Relaxed structures: YWN3

Films of YWN3 with (001) faces were cut to different thicknesses. Each has the bulk's composition, and bare surfaces. Indices refer to the conventional cell of the ordered crystal (Cmcm). The in-plane lattice was held at the bulk's, and all atoms relaxed.

YWN3 (Cmcm), relaxed in HSE06:
{"group": "Cmcm", "cell": {"a": 3.423, "b": 13.149, "c": 6.018}, "sites": [["N", "4c", 0, 0.0042, 0.25], ["N", "8f", 0, 0.3401, 0.519], ["W", "4c", 0, 0.4282, 0.75], ["Y", "4c", 0, 0.1843, 0.75]]}

The (001) surface of YWN3 (Cmcm), 6.0 Å film, relaxed in HSE06:
10
Lattice="6.7939 0.0202 0 -0.8731 3.3117 0 0 0 18.7726" pbc="T T F"
N 3.878 1.023 6.693
N 5.744 3.285 7.469
W 5.266 1.388 7.673
Y 2.172 0.573 8.109
N 4.43 1.168 9.344
N 1.491 2.164 9.428
Y 3.749 2.759 10.664
W 0.655 1.944 11.099
N 0.176 0.047 11.304
N 2.042 2.309 12.079

The (001) surface of YWN3 (Cmcm), 6.0 Å film, relaxed in PBEsol:
10
Lattice="6.7285 -0.0001 0 -0.8747 3.3175 0 0 0 18.7726" pbc="T T F"
N 3.87 1.02 6.687
N 5.723 3.283 7.486
W 5.257 1.386 7.697
Y 2.189 0.577 8.111
N 4.372 1.153 9.347
N 1.482 2.165 9.425
Y 3.665 2.74 10.662
W 0.597 1.931 11.076
N 0.131 0.035 11.287
N 1.984 2.297 12.086

The (001) surface of YWN3 (Cmcm), 6.0 Å film, relaxed in r2SCAN:
10
Lattice="6.8032 0.0183 0 -0.8753 3.3199 0 0 0 18.7726" pbc="T T F"
N 3.889 1.025 6.686
N 5.759 3.294 7.467
W 5.282 1.392 7.676
Y 2.173 0.573 8.097
N 4.441 1.171 9.349
N 1.487 2.167 9.424
Y 3.755 2.765 10.676
W 0.646 1.946 11.097
N 0.168 0.044 11.305
N 2.039 2.313 12.086

The (001) surface of YWN3 (Cmcm), 9.0 Å film, relaxed in HSE06:
15
Lattice="6.7939 0.0202 0 -0.8731 3.3117 0 0 0 21.7623" pbc="T T F"
N 4.008 1.057 6.67
N 5.891 3.324 7.527
W 5.38 1.418 7.7
Y 2.384 0.628 8.087
N 4.485 1.182 9.311
N 1.646 2.205 9.492
N 0.158 0.042 10.881
W 0.514 1.906 10.881
Y 3.75 2.76 10.881
N 1.646 2.205 12.27
N 4.485 1.182 12.451
Y 2.384 0.628 13.675
W 5.38 1.418 14.062
N 5.891 3.324 14.235
N 4.008 1.057 15.092

The (001) surface of YWN3 (Cmcm), 9.0 Å film, relaxed in PBEsol:
15
Lattice="6.7285 -0.0001 0 -0.8747 3.3175 0 0 0 21.7623" pbc="T T F"
N 3.977 1.049 6.68
N 5.852 3.317 7.541
W 5.355 1.412 7.725
Y 2.36 0.622 8.101
N 4.435 1.169 9.331
N 1.618 2.201 9.493
N 0.113 0.03 10.881
W 0.462 1.896 10.881
Y 3.663 2.74 10.881
N 1.618 2.201 12.27
N 4.435 1.169 12.431
Y 2.36 0.622 13.662
W 5.355 1.412 14.037
N 5.852 3.317 14.221
N 3.977 1.049 15.083

The (001) surface of YWN3 (Cmcm), 9.0 Å film, relaxed in r2SCAN:
15
Lattice="6.8032 0.0183 0 -0.8753 3.3199 0 0 0 21.7623" pbc="T T F"
N 4.015 1.059 6.659
N 5.905 3.332 7.52
W 5.394 1.422 7.695
Y 2.379 0.627 8.074
N 4.496 1.185 9.311
N 1.646 2.209 9.487
N 0.148 0.039 10.881
W 0.506 1.909 10.881
Y 3.746 2.763 10.881
N 1.646 2.209 12.275
N 4.496 1.185 12.452
Y 2.379 0.627 13.689
W 5.394 1.422 14.067
N 5.905 3.332 14.242
N 4.015 1.059 15.103

The (001) surface of YWN3 (Cmcm), 12.0 Å film, relaxed in HSE06:
20
Lattice="6.7939 0.0202 0 -0.8731 3.3117 0 0 0 24.752" pbc="T T F"
N 3.912 1.031 6.662
N 5.779 3.294 7.51
W 5.276 1.391 7.696
Y 2.265 0.597 8.069
N 4.38 1.155 9.316
N 1.585 2.189 9.453
Y 3.615 2.724 10.808
N 0.054 0.014 10.859
W 0.447 1.889 10.861
N 1.559 2.182 12.232
N 4.362 1.15 12.52
Y 2.306 0.608 13.944
W 5.474 1.443 13.891
N 5.867 3.318 13.893
N 4.336 1.143 15.299
N 1.541 2.177 15.436
Y 3.656 2.735 16.683
W 0.645 1.941 17.056
N 0.142 0.038 17.242
N 2.009 2.301 18.09

The (001) surface of YWN3 (Cmcm), 12.0 Å film, relaxed in PBEsol:
20
Lattice="6.7285 -0.0001 0 -0.8747 3.3175 0 0 0 24.752" pbc="T T F"
N 3.892 1.026 6.683
N 5.748 3.29 7.54
W 5.259 1.387 7.737
Y 2.254 0.594 8.091
N 4.334 1.143 9.348
N 1.56 2.185 9.461
Y 3.541 2.708 10.832
N 0.017 0.004 10.87
W 0.4 1.88 10.865
N 1.535 2.179 12.239
N 4.319 1.139 12.513
Y 2.313 0.61 13.92
W 5.454 1.438 13.887
N 5.837 3.313 13.882
N 4.294 1.132 15.291
N 1.52 2.175 15.404
Y 3.599 2.723 16.661
W 0.594 1.931 17.015
N 0.106 0.028 17.212
N 1.962 2.291 18.069

The (001) surface of YWN3 (Cmcm), 12.0 Å film, relaxed in r2SCAN:
20
Lattice="6.8032 0.0183 0 -0.8753 3.3199 0 0 0 24.752" pbc="T T F"
N 3.918 1.033 6.65
N 5.79 3.302 7.503
W 5.288 1.394 7.692
Y 2.259 0.595 8.052
N 4.388 1.157 9.315
N 1.579 2.192 9.442
Y 3.611 2.727 10.812
N 0.043 0.011 10.858
W 0.437 1.89 10.856
N 1.559 2.186 12.231
N 4.369 1.152 12.521
Y 2.317 0.611 13.94
W 5.491 1.448 13.896
N 5.885 3.327 13.894
N 4.349 1.147 15.31
N 1.54 2.181 15.437
Y 3.669 2.743 16.7
W 0.64 1.944 17.061
N 0.138 0.036 17.249
N 2.01 2.305 18.102
